Relaxed structures: TiIrRhCu

In TiIrRhCu, every Rh atom was replaced by Ru or Au. Each began in the structure of TiIrRhCu, and the atoms and the lattice relaxed within its symmetry.

TiIrRhCu (Pmmm), relaxed in PBEsol (our DFT code):
{"group": "Pmmm", "cell": {"a": 3.548, "b": 3.874, "c": 3.888}, "sites": [["Cu", "1g", 0, 0.5, 0.5], ["Ir", "1d", 0.5, 0, 0.5], ["Rh", "1f", 0.5, 0.5, 0], ["Ti", "1a", 0, 0, 0]]}

TiIrRhCu (Pmmm), relaxed in LDA (VASP):
{"group": "Pmmm", "cell": {"a": 3.521, "b": 3.851, "c": 3.866}, "sites": [["Cu", "1g", 0, 0.5, 0.5], ["Ir", "1d", 0.5, 0, 0.5], ["Rh", "1f", 0.5, 0.5, 0], ["Ti", "1a", 0, 0, 0]]}

TiIrRhCu (Pmmm), relaxed in SOGGA11 (VASP):
{"group": "Pmmm", "cell": {"a": 3.623, "b": 3.945, "c": 3.949}, "sites": [["Cu", "1g", 0, 0.5, 0.5], ["Ir", "1f", 0.5, 0.5, 0], ["Rh", "1d", 0.5, 0, 0.5], ["Ti", "1a", 0, 0, 0]]}

TiIrRhCu (Pmmm), relaxed in r2SCAN+D3(BJ) (our DFT code):
{"group": "Pmmm", "cell": {"a": 3.512, "b": 3.889, "c": 3.91}, "sites": [["Cu", "1g", 0, 0.5, 0.5], ["Ir", "1d", 0.5, 0, 0.5], ["Rh", "1f", 0.5, 0.5, 0], ["Ti", "1a", 0, 0, 0]]}

TiIrRhCu (Pmmm), relaxed in vdW-DF-C09 (SIESTA):
{"group": "Pmmm", "cell": {"a": 3.53, "b": 3.897, "c": 3.906}, "sites": [["Cu", "1g", 0, 0.5, 0.5], ["Ir", "1d", 0.5, 0, 0.5], ["Rh", "1f", 0.5, 0.5, 0], ["Ti", "1a", 0, 0, 0]]}

TiIrRuCu (Pmmm), relaxed in PBEsol (our DFT code):
{"group": "Pmmm", "cell": {"a": 3.591, "b": 3.832, "c": 3.879}, "sites": [["Cu", "1g", 0, 0.5, 0.5], ["Ir", "1d", 0.5, 0, 0.5], ["Ru", "1f", 0.5, 0.5, 0], ["Ti", "1a", 0, 0, 0]]}

TiIrRuCu (Pmmm), relaxed in LDA (VASP):
{"group": "Pmmm", "cell": {"a": 3.562, "b": 3.811, "c": 3.859}, "sites": [["Cu", "1g", 0, 0.5, 0.5], ["Ir", "1d", 0.5, 0, 0.5], ["Ru", "1f", 0.5, 0.5, 0], ["Ti", "1a", 0, 0, 0]]}

TiIrRuCu (Pmmm), relaxed in SOGGA11 (VASP):
{"group": "Pmmm", "cell": {"a": 3.679, "b": 3.893, "c": 3.933}, "sites": [["Cu", "1g", 0, 0.5, 0.5], ["Ir", "1d", 0.5, 0, 0.5], ["Ru", "1f", 0.5, 0.5, 0], ["Ti", "1a", 0, 0, 0]]}

TiIrRuCu (Pmmm), relaxed in r2SCAN+D3(BJ) (our DFT code):
{"group": "Pmmm", "cell": {"a": 3.557, "b": 3.849, "c": 3.897}, "sites": [["Cu", "1g", 0, 0.5, 0.5], ["Ir", "1d", 0.5, 0, 0.5], ["Ru", "1f", 0.5, 0.5, 0], ["Ti", "1a", 0, 0, 0]]}

TiIrRuCu (Pmmm), relaxed in vdW-DF-C09 (SIESTA):
{"group": "Pmmm", "cell": {"a": 3.575, "b": 3.853, "c": 3.892}, "sites": [["Cu", "1g", 0, 0.5, 0.5], ["Ir", "1d", 0.5, 0, 0.5], ["Ru", "1f", 0.5, 0.5, 0], ["Ti", "1a", 0, 0, 0]]}

TiIrAuCu (Pmmm), relaxed in PBEsol (our DFT code):
{"group": "Pmmm", "cell": {"a": 3.68, "b": 3.781, "c": 4.103}, "sites": [["Au", "1d", 0.5, 0, 0.5], ["Cu", "1g", 0, 0.5, 0.5], ["Ir", "1f", 0.5, 0.5, 0], ["Ti", "1a", 0, 0, 0]]}

TiIrAuCu (Pmmm), relaxed in SOGGA11 (VASP):
{"group": "Pmmm", "cell": {"a": 3.75, "b": 3.821, "c": 4.172}, "sites": [["Au", "1d", 0.5, 0, 0.5], ["Cu", "1g", 0, 0.5, 0.5], ["Ir", "1f", 0.5, 0.5, 0], ["Ti", "1a", 0, 0, 0]]}

TiIrAuCu (Pmmm), relaxed in r2SCAN+D3(BJ) (our DFT code):
{"group": "Pmmm", "cell": {"a": 3.665, "b": 3.78, "c": 4.125}, "sites": [["Au", "1d", 0.5, 0, 0.5], ["Cu", "1g", 0, 0.5, 0.5], ["Ir", "1f", 0.5, 0.5, 0], ["Ti", "1a", 0, 0, 0]]}

TiIrAuCu (Pmmm), held on the lattice of TiIrRhCu, relaxed in r2SCAN (our DFT code):
{"group": "Pmmm", "cell": {"a": 3.53, "b": 3.911, "c": 3.929}, "sites": [["Au", "1f", 0.5, 0.5, 0], ["Cu", "1g", 0, 0.5, 0.5], ["Ir", "1d", 0.5, 0, 0.5], ["Ti", "1a", 0, 0, 0]]}

TiIrAuCu (Pmmm), held on the lattice of TiIrRhCu, relaxed in PBEsol (our DFT code):
{"group": "Pmmm", "cell": {"a": 3.548, "b": 3.874, "c": 3.888}, "sites": [["Au", "1f", 0.5, 0.5, 0], ["Cu", "1g", 0, 0.5, 0.5], ["Ir", "1d", 0.5, 0, 0.5], ["Ti", "1a", 0, 0, 0]]}

TiIrAuCu (Pmmm), held on the lattice of TiIrRhCu, relaxed in SOGGA11 (VASP):
{"group": "Pmmm", "cell": {"a": 3.623, "b": 3.945, "c": 3.949}, "sites": [["Au", "1d", 0.5, 0, 0.5], ["Cu", "1g", 0, 0.5, 0.5], ["Ir", "1f", 0.5, 0.5, 0], ["Ti", "1a", 0, 0, 0]]}

TiIrAuCu (Pmmm), held on the lattice of TiIrRhCu, relaxed in r2SCAN+D3(BJ) (our DFT code):
{"group": "Pmmm", "cell": {"a": 3.512, "b": 3.889, "c": 3.91}, "sites": [["Au", "1f", 0.5, 0.5, 0], ["Cu", "1g", 0, 0.5, 0.5], ["Ir", "1d", 0.5, 0, 0.5], ["Ti", "1a", 0, 0, 0]]}
